Relaxed structures: HgZnS2

In HgZnS2, every S atom was replaced by Se or Te. Each began in the structure of HgZnS2, and the atoms and the lattice relaxed within its symmetry.

HgZnSe2 (P3m1), held on the lattice of HgZnS2, relaxed in PBE (VASP):
{"group": "P3m1", "cell": {"a": 4.022, "c": 6.686}, "sites": [["Hg", "1c", "2/3", "1/3", 0.014], ["Se", "1a", 0, 0, 0.848], ["Se", "1c", "2/3", "1/3", 0.3949], ["Zn", "1a", 0, 0, 0.493]]}
